Relaxed structures: CaAl3Ge

In CaAl3Ge, one Ca atom in 5 was replaced by Sr or Y. All runs used one cell of 25 atoms, in which the atoms and the lattice relaxed.

CaAl3Ge (P1), relaxed in PBEsol:
25
Lattice="5.9201 2.9899 -5.6412 2.9365 -6.0206 -5.6137 -3.0974 6.0158 -5.5441" pbc="T T T"
Al 4.312 1.493 -14.005
Al 4.301 4.487 -13.993
Ca 5.853 -0.018 -11.205
Ca 2.843 2.994 -11.172
Ca -0.154 -0.005 -11.142
Ge 5.874 -3.026 -10.003
Ge 2.864 -0.013 -9.97
Ge 2.85 5.998 -9.967
Ge -0.147 2.999 -9.937
Al 1.391 -1.515 -8.386
Al 4.399 -1.511 -8.428
Al 1.389 1.502 -8.394
Al 4.388 1.484 -8.416
Al 1.377 4.496 -8.383
Al 4.386 4.501 -8.425
Al 2.922 -3.014 -6.906
Al -0.088 -0.002 -6.872
Al 5.919 -0.015 -6.936
Al 2.909 2.997 -6.903
Al -0.101 6.01 -6.869
Ca 2.93 -0.009 -5.595
Ca -0.081 3.004 -5.561
Ge -0.06 -0.004 -4.359
Al 1.476 -1.501 -2.817
Al 1.465 1.493 -2.805

Sr substituting for Ca in CaAl3Ge (P1), 1 in 5, relaxed in PBEsol:
25
Lattice="5.9957 3.0156 -5.6168 2.9878 -6.0758 -5.5772 -3.121 6.0769 -5.4996" pbc="T T T"
Al 4.395 1.498 -13.922
Al 4.377 4.534 -13.908
Sr -0.125 0.001 -11.06
Ca 5.958 -0.016 -11.141
Ca 2.904 3.015 -11.101
Ge 5.948 -3.059 -9.931
Ge 2.948 0 -9.892
Ge -0.128 3.059 -9.853
Ge 2.916 6.034 -9.892
Al 4.465 -1.532 -8.395
Al 4.45 1.5 -8.356
Al 4.443 4.542 -8.369
Al 1.434 -1.514 -8.33
Al 1.415 1.516 -8.344
Al 1.412 4.548 -8.339
Al 2.971 -3.014 -6.875
Al 5.995 -0.046 -6.914
Al 2.925 3.025 -6.875
Al -0.075 0.001 -6.832
Al -0.067 6.068 -6.836
Ca 2.975 0.002 -5.563
Ca -0.08 3.033 -5.524
Ge -0.043 0 -4.3
Al 1.5 -1.529 -2.792
Al 1.495 1.519 -2.779

Sr substituting for Ca in CaAl3Ge (P1), 1 in 5, relaxed in HSE06:
25
Lattice="6.1624 3.1163 -5.4837 3.0471 -6.2303 -5.4442 -3.1817 6.2313 -5.3675" pbc="T T T"
Al 4.512 1.551 -13.579
Al 4.503 4.674 -13.58
Ca 6.112 -0.001 -10.879
Sr -0.126 0.001 -10.799
Ca 2.987 3.108 -10.84
Ge 6.103 -3.12 -9.652
Ge 3.019 0.007 -9.613
Ge -0.117 3.132 -9.574
Ge 3.01 6.217 -9.614
Al 4.579 -1.557 -8.183
Al 4.567 1.548 -8.175
Al 4.568 4.686 -8.176
Al 1.473 -1.556 -8.135
Al 1.464 1.567 -8.135
Al 1.465 4.674 -8.145
Al 6.153 -0.016 -6.783
Al 3.039 -3.097 -6.744
Al -0.076 0.001 -6.703
Al 3.022 3.117 -6.744
Al -0.058 6.231 -6.706
Ca 3.057 0.009 -5.434
Ca -0.068 3.118 -5.395
Ge -0.044 0 -4.156
Al 1.542 -1.569 -2.731
Al 1.543 1.569 -2.731

Y substituting for Ca in CaAl3Ge (P1), 1 in 5, relaxed in PBEsol:
25
Lattice="5.8133 2.9209 -5.6205 2.8511 -5.9885 -5.6803 -3.1116 5.9038 -5.584" pbc="T T T"
Al 4.161 1.412 -14.079
Al 4.141 4.329 -14.046
Ca 5.697 -0.096 -11.254
Ca 2.715 2.874 -11.227
Ge 5.732 -3.047 -10.084
Ge 2.721 -0.09 -10.068
Ge -0.222 2.873 -10.034
Ge 5.708 2.881 -10.036
Ge 2.727 5.874 -10.022
Al 1.281 -1.574 -8.457
Al 4.287 -1.526 -8.476
Al 1.325 1.434 -8.436
Al 4.256 1.405 -8.444
Al 1.288 4.372 -8.421
Al 4.293 4.413 -8.429
Al 2.833 -3.037 -6.95
Al -0.147 -0.053 -6.914
Al 5.786 -0.051 -6.936
Al 2.829 2.924 -6.903
Al -0.169 5.883 -6.887
Ca 2.85 -0.042 -5.619
Ca -0.137 2.928 -5.591
Y -3.108 5.899 -5.584
Al 1.442 -1.485 -2.839
Al 1.414 1.434 -2.811

Y substituting for Ca in CaAl3Ge (P1), 1 in 5, relaxed in HSE06:
25
Lattice="5.7547 2.7975 -5.4362 2.8576 -6.119 -5.6569 -3.4038 5.9277 -5.5936" pbc="T T T"
Al 3.938 1.274 -13.97
Al 3.792 4.114 -13.841
Ca 5.518 -0.282 -11.098
Ca 2.444 2.742 -11.113
Ge 2.501 -0.246 -9.974
Ge -0.531 2.746 -9.983
Ge 5.615 -3.268 -9.914
Ge 2.428 5.73 -9.869
Ge 5.514 2.68 -9.835
Al 1.102 -1.735 -8.408
Al 4.228 -1.612 -8.384
Al 1.192 1.398 -8.388
Al 4.099 1.238 -8.258
Al 1.023 4.244 -8.301
Al 4.161 4.341 -8.283
Al 2.763 -3.142 -6.911
Al -0.311 -0.099 -6.93
Al 5.743 -0.177 -6.791
Al 2.683 2.86 -6.788
Al -0.431 5.87 -6.849
Ca -0.331 2.894 -5.562
Ca 2.759 -0.14 -5.546
Y 5.743 2.791 -5.446
Al 1.479 -1.498 -2.848
Al 1.312 1.34 -2.729
